Relaxed structures: Ti3Cu2AgS8

In Ti3Cu2AgS8, every Ti atom was replaced by Sn or Hf. Each began in the structure of Ti3Cu2AgS8, and the atoms and the lattice relaxed within its symmetry.

Ti3Cu2AgS8 (R-3m), relaxed in r2SCAN:
{"group": "R-3m", "cell": {"a": 7.059, "c": 17.826}, "sites": [["Ag", "3a", 0, 0, 0], ["Cu", "6c", 0, 0, 0.3766], ["S", "6c", 0, 0, 0.2463], ["S", "18h", 0.007, 0.5035, 0.7582], ["Ti", "9d", 0, 0.5, 0.5]]}

Ti3Cu2AgS8 (R-3m), relaxed in r2SCAN+SOC:
{"group": "R-3m", "cell": {"a": 7.059, "c": 17.819}, "sites": [["Ag", "3a", 0, 0, 0], ["Cu", "6c", 0, 0, 0.3766], ["S", "6c", 0, 0, 0.2463], ["S", "18h", 0.0069, 0.5035, 0.7581], ["Ti", "9d", 0, 0.5, 0.5]]}

Sn3Cu2AgS8 (R-3m), relaxed in PBEsol:
{"group": "R-3m", "cell": {"a": 7.346, "c": 18.742}, "sites": [["Ag", "3a", 0, 0, 0], ["Cu", "6c", 0, 0, 0.4202], ["S", "6c", 0, 0, 0.2459], ["S", "18h", 0.0119, 0.5059, 0.7533], ["Sn", "9d", 0, 0.5, 0.5]]}

Sn3Cu2AgS8 (R-3m), relaxed in r2SCAN+SOC:
{"group": "R-3m", "cell": {"a": 7.389, "c": 19.117}, "sites": [["Ag", "3a", 0, 0, 0], ["Cu", "6c", 0, 0, 0.4216], ["S", "6c", 0, 0, 0.2435], ["S", "18h", 0.0121, 0.5061, 0.755], ["Sn", "9d", 0, 0.5, 0.5]]}

Sn3Cu2AgS8 (R-3m), relaxed in HSE06:
{"group": "R-3m", "cell": {"a": 7.384, "c": 19.368}, "sites": [["Ag", "3a", 0, 0, 0], ["Cu", "6c", 0, 0, 0.422], ["S", "6c", 0, 0, 0.2414], ["S", "18h", 0.0158, 0.5079, 0.7566], ["Sn", "9d", 0, 0.5, 0.5]]}

Hf3Cu2AgS8 (R-3m), relaxed in PBEsol:
{"group": "R-3m", "cell": {"a": 7.281, "c": 17.766}, "sites": [["Ag", "3a", 0, 0, 0], ["Cu", "6c", 0, 0, 0.3794], ["Hf", "9d", 0, 0.5, 0.5], ["S", "6c", 0, 0, 0.2493], ["S", "18h", 0.0026, 0.5013, 0.7546]]}

Hf3Cu2AgS8 (R-3m), relaxed in r2SCAN+SOC:
{"group": "R-3m", "cell": {"a": 7.363, "c": 17.97}, "sites": [["Ag", "3a", 0, 0, 0], ["Cu", "6c", 0, 0, 0.3816], ["Hf", "9d", 0, 0.5, 0.5], ["S", "6c", 0, 0, 0.2484], ["S", "18h", 0.0043, 0.5022, 0.7555]]}

Hf3Cu2AgS8 (R-3m), relaxed in HSE06:
{"group": "R-3m", "cell": {"a": 7.396, "c": 18.127}, "sites": [["Ag", "3a", 0, 0, 0], ["Cu", "6c", 0, 0, 0.3824], ["Hf", "9d", 0, 0.5, 0.5], ["S", "6c", 0, 0, 0.2472], ["S", "18h", 0.0071, 0.5036, 0.7562]]}

Sn3Cu2AgS8 (R-3m), held on the lattice of Ti3Cu2AgS8, relaxed in r2SCAN:
{"group": "R-3m", "cell": {"a": 7.059, "c": 17.825}, "sites": [["Ag", "3a", 0, 0, 0], ["Cu", "6c", 0, 0, 0.3811], ["S", "6c", 0, 0, 0.2528], ["S", "18h", 0.006, 0.503, 0.752], ["Sn", "9d", 0, 0.5, 0.5]]}

Sn3Cu2AgS8 (R-3m), held on the lattice of Ti3Cu2AgS8, relaxed in PBEsol:
{"group": "R-3m", "cell": {"a": 6.949, "c": 17.714}, "sites": [["Ag", "3a", 0, 0, 0], ["Cu", "6c", 0, 0, 0.3796], ["S", "6c", 0, 0, 0.2539], ["S", "18h", 0.0057, 0.5029, 0.7505], ["Sn", "9d", 0, 0.5, 0.5]]}

Sn3Cu2AgS8 (R-3m), held on the lattice of Ti3Cu2AgS8, relaxed in r2SCAN+SOC:
{"group": "R-3m", "cell": {"a": 7.06, "c": 17.819}, "sites": [["Ag", "3a", 0, 0, 0], ["Cu", "6c", 0, 0, 0.3812], ["S", "6c", 0, 0, 0.2528], ["S", "18h", 0.006, 0.503, 0.752], ["Sn", "9d", 0, 0.5, 0.5]]}

Sn3Cu2AgS8 (R-3m), held on the lattice of Ti3Cu2AgS8, relaxed in HSE06:
{"group": "R-3m", "cell": {"a": 7.059, "c": 17.986}, "sites": [["Ag", "3a", 0, 0, 0], ["Cu", "6c", 0, 0, 0.3807], ["S", "6c", 0, 0, 0.2513], ["S", "18h", 0.0086, 0.5043, 0.7532], ["Sn", "9d", 0, 0.5, 0.5]]}
